Relaxed structures: VNi2Si3

In VNi2Si3, every V atom was replaced by Nb, Hf or Ta. Each began in the structure of VNi2Si3, and the atoms and the lattice relaxed within its symmetry.

VNi2Si3 (P-4m2), relaxed in vdW-DF3-opt2 (Quantum ESPRESSO):
{"group": "P-4m2", "cell": {"a": 3.814, "c": 5.524}, "sites": [["Ni", "2g", 0, 0.5, 0.2537], ["Si", "1b", 0.5, 0.5, 0], ["Si", "1c", 0.5, 0.5, 0.5], ["Si", "1d", 0, 0, 0.5], ["V", "1a", 0, 0, 0]]}

VNi2Si3 (P-4m2), relaxed in r2SCAN+rVV10 (our DFT code):
{"group": "P-4m2", "cell": {"a": 3.778, "c": 5.521}, "sites": [["Ni", "2g", 0, 0.5, 0.2561], ["Si", "1b", 0.5, 0.5, 0], ["Si", "1c", 0.5, 0.5, 0.5], ["Si", "1d", 0, 0, 0.5], ["V", "1a", 0, 0, 0]]}

VNi2Si3 (P-4m2), relaxed in HISS (our DFT code):
{"group": "P-4m2", "cell": {"a": 3.741, "c": 5.532}, "sites": [["Ni", "2g", 0, 0.5, 0.2575], ["Si", "1b", 0.5, 0.5, 0], ["Si", "1c", 0.5, 0.5, 0.5], ["Si", "1d", 0, 0, 0.5], ["V", "1a", 0, 0, 0]]}

VNi2Si3 (P-4m2), relaxed in LDA (SIESTA):
{"group": "P-4m2", "cell": {"a": 3.767, "c": 5.455}, "sites": [["Ni", "2g", 0, 0.5, 0.2542], ["Si", "1b", 0.5, 0.5, 0], ["Si", "1c", 0.5, 0.5, 0.5], ["Si", "1d", 0, 0, 0.5], ["V", "1a", 0, 0, 0]]}

NbNi2Si3 (P-4m2), relaxed in PBEsol (our DFT code):
{"group": "P-4m2", "cell": {"a": 3.866, "c": 5.647}, "sites": [["Nb", "1a", 0, 0, 0], ["Ni", "2g", 0, 0.5, 0.2643], ["Si", "1b", 0.5, 0.5, 0], ["Si", "1c", 0.5, 0.5, 0.5], ["Si", "1d", 0, 0, 0.5]]}

NbNi2Si3 (P-4m2), relaxed in vdW-DF3-opt2 (Quantum ESPRESSO):
{"group": "P-4m2", "cell": {"a": 3.896, "c": 5.671}, "sites": [["Nb", "1a", 0, 0, 0], ["Ni", "2g", 0, 0.5, 0.2629], ["Si", "1b", 0.5, 0.5, 0], ["Si", "1c", 0.5, 0.5, 0.5], ["Si", "1d", 0, 0, 0.5]]}

NbNi2Si3 (P-4m2), relaxed in r2SCAN+rVV10 (our DFT code):
{"group": "P-4m2", "cell": {"a": 3.86, "c": 5.672}, "sites": [["Nb", "1a", 0, 0, 0], ["Ni", "2g", 0, 0.5, 0.2664], ["Si", "1b", 0.5, 0.5, 0], ["Si", "1c", 0.5, 0.5, 0.5], ["Si", "1d", 0, 0, 0.5]]}

NbNi2Si3 (P-4m2), relaxed in HSE06 (our DFT code):
{"group": "P-4m2", "cell": {"a": 3.848, "c": 5.687}, "sites": [["Nb", "1a", 0, 0, 0], ["Ni", "2g", 0, 0.5, 0.2684], ["Si", "1b", 0.5, 0.5, 0], ["Si", "1c", 0.5, 0.5, 0.5], ["Si", "1d", 0, 0, 0.5]]}

NbNi2Si3 (P-4m2), relaxed in HISS (our DFT code):
{"group": "P-4m2", "cell": {"a": 3.83, "c": 5.67}, "sites": [["Nb", "1a", 0, 0, 0], ["Ni", "2g", 0, 0.5, 0.2691], ["Si", "1b", 0.5, 0.5, 0], ["Si", "1c", 0.5, 0.5, 0.5], ["Si", "1d", 0, 0, 0.5]]}

HfNi2Si3 (P-4m2), relaxed in PBEsol (our DFT code):
{"group": "P-4m2", "cell": {"a": 3.924, "c": 5.687}, "sites": [["Hf", "1a", 0, 0, 0], ["Ni", "2g", 0, 0.5, 0.2696], ["Si", "1b", 0.5, 0.5, 0], ["Si", "1c", 0.5, 0.5, 0.5], ["Si", "1d", 0, 0, 0.5]]}

HfNi2Si3 (P-4m2), relaxed in vdW-DF3-opt2 (Quantum ESPRESSO):
{"group": "P-4m2", "cell": {"a": 3.948, "c": 5.715}, "sites": [["Hf", "1a", 0, 0, 0], ["Ni", "2g", 0, 0.5, 0.2683], ["Si", "1b", 0.5, 0.5, 0], ["Si", "1c", 0.5, 0.5, 0.5], ["Si", "1d", 0, 0, 0.5]]}

HfNi2Si3 (P-4m2), relaxed in r2SCAN+rVV10 (our DFT code):
{"group": "P-4m2", "cell": {"a": 3.928, "c": 5.68}, "sites": [["Hf", "1a", 0, 0, 0], ["Ni", "2g", 0, 0.5, 0.2702], ["Si", "1b", 0.5, 0.5, 0], ["Si", "1c", 0.5, 0.5, 0.5], ["Si", "1d", 0, 0, 0.5]]}

HfNi2Si3 (P-4m2), relaxed in HSE06 (our DFT code):
{"group": "P-4m2", "cell": {"a": 3.937, "c": 5.682}, "sites": [["Hf", "1a", 0, 0, 0], ["Ni", "2g", 0, 0.5, 0.272], ["Si", "1b", 0.5, 0.5, 0], ["Si", "1c", 0.5, 0.5, 0.5], ["Si", "1d", 0, 0, 0.5]]}

HfNi2Si3 (P-4m2), relaxed in HISS (our DFT code):
{"group": "P-4m2", "cell": {"a": 3.921, "c": 5.654}, "sites": [["Hf", "1a", 0, 0, 0], ["Ni", "2g", 0, 0.5, 0.2725], ["Si", "1b", 0.5, 0.5, 0], ["Si", "1c", 0.5, 0.5, 0.5], ["Si", "1d", 0, 0, 0.5]]}

TaNi2Si3 (P-4m2), relaxed in PBEsol (our DFT code):
{"group": "P-4m2", "cell": {"a": 3.879, "c": 5.618}, "sites": [["Ni", "2g", 0, 0.5, 0.2617], ["Si", "1b", 0.5, 0.5, 0], ["Si", "1c", 0.5, 0.5, 0.5], ["Si", "1d", 0, 0, 0.5], ["Ta", "1a", 0, 0, 0]]}

TaNi2Si3 (P-4m2), relaxed in vdW-DF3-opt2 (Quantum ESPRESSO):
{"group": "P-4m2", "cell": {"a": 3.906, "c": 5.646}, "sites": [["Ni", "2g", 0, 0.5, 0.2606], ["Si", "1b", 0.5, 0.5, 0], ["Si", "1c", 0.5, 0.5, 0.5], ["Si", "1d", 0, 0, 0.5], ["Ta", "1a", 0, 0, 0]]}

TaNi2Si3 (P-4m2), relaxed in r2SCAN+rVV10 (our DFT code):
{"group": "P-4m2", "cell": {"a": 3.871, "c": 5.634}, "sites": [["Ni", "2g", 0, 0.5, 0.2633], ["Si", "1b", 0.5, 0.5, 0], ["Si", "1c", 0.5, 0.5, 0.5], ["Si", "1d", 0, 0, 0.5], ["Ta", "1a", 0, 0, 0]]}

TaNi2Si3 (P-4m2), relaxed in HSE06 (our DFT code):
{"group": "P-4m2", "cell": {"a": 3.857, "c": 5.668}, "sites": [["Ni", "2g", 0, 0.5, 0.2671], ["Si", "1b", 0.5, 0.5, 0], ["Si", "1c", 0.5, 0.5, 0.5], ["Si", "1d", 0, 0, 0.5], ["Ta", "1a", 0, 0, 0]]}

TaNi2Si3 (P-4m2), relaxed in HISS (our DFT code):
{"group": "P-4m2", "cell": {"a": 3.837, "c": 5.649}, "sites": [["Ni", "2g", 0, 0.5, 0.268], ["Si", "1b", 0.5, 0.5, 0], ["Si", "1c", 0.5, 0.5, 0.5], ["Si", "1d", 0, 0, 0.5], ["Ta", "1a", 0, 0, 0]]}

TaNi2Si3 (P-4m2), relaxed in LDA (SIESTA):
{"group": "P-4m2", "cell": {"a": 3.858, "c": 5.575}, "sites": [["Ni", "2g", 0, 0.5, 0.2608], ["Si", "1b", 0.5, 0.5, 0], ["Si", "1c", 0.5, 0.5, 0.5], ["Si", "1d", 0, 0, 0.5], ["Ta", "1a", 0, 0, 0]]}

NbNi2Si3 (P-4m2), held on the lattice of VNi2Si3, relaxed in r2SCAN (our DFT code):
{"group": "P-4m2", "cell": {"a": 3.785, "c": 5.533}, "sites": [["Nb", "1a", 0, 0, 0], ["Ni", "2g", 0, 0.5, 0.2679], ["Si", "1b", 0.5, 0.5, 0], ["Si", "1c", 0.5, 0.5, 0.5], ["Si", "1d", 0, 0, 0.5]]}

NbNi2Si3 (P-4m2), held on the lattice of VNi2Si3, relaxed in PBEsol (our DFT code):
{"group": "P-4m2", "cell": {"a": 3.786, "c": 5.499}, "sites": [["Nb", "1a", 0, 0, 0], ["Ni", "2g", 0, 0.5, 0.267], ["Si", "1b", 0.5, 0.5, 0], ["Si", "1c", 0.5, 0.5, 0.5], ["Si", "1d", 0, 0, 0.5]]}

NbNi2Si3 (P-4m2), held on the lattice of VNi2Si3, relaxed in vdW-DF3-opt2 (Quantum ESPRESSO):
{"group": "P-4m2", "cell": {"a": 3.815, "c": 5.523}, "sites": [["Nb", "1a", 0, 0, 0], ["Ni", "2g", 0, 0.5, 0.2666], ["Si", "1b", 0.5, 0.5, 0], ["Si", "1c", 0.5, 0.5, 0.5], ["Si", "1d", 0, 0, 0.5]]}

NbNi2Si3 (P-4m2), held on the lattice of VNi2Si3, relaxed in r2SCAN+rVV10 (our DFT code):
{"group": "P-4m2", "cell": {"a": 3.778, "c": 5.521}, "sites": [["Nb", "1a", 0, 0, 0], ["Ni", "2g", 0, 0.5, 0.2679], ["Si", "1b", 0.5, 0.5, 0], ["Si", "1c", 0.5, 0.5, 0.5], ["Si", "1d", 0, 0, 0.5]]}

NbNi2Si3 (P-4m2), held on the lattice of VNi2Si3, relaxed in HSE06 (our DFT code):
{"group": "P-4m2", "cell": {"a": 3.761, "c": 5.555}, "sites": [["Nb", "1a", 0, 0, 0], ["Ni", "2g", 0, 0.5, 0.2693], ["Si", "1b", 0.5, 0.5, 0], ["Si", "1c", 0.5, 0.5, 0.5], ["Si", "1d", 0, 0, 0.5]]}

NbNi2Si3 (P-4m2), held on the lattice of VNi2Si3, relaxed in HISS (our DFT code):
{"group": "P-4m2", "cell": {"a": 3.741, "c": 5.532}, "sites": [["Nb", "1a", 0, 0, 0], ["Ni", "2g", 0, 0.5, 0.2697], ["Si", "1b", 0.5, 0.5, 0], ["Si", "1c", 0.5, 0.5, 0.5], ["Si", "1d", 0, 0, 0.5]]}
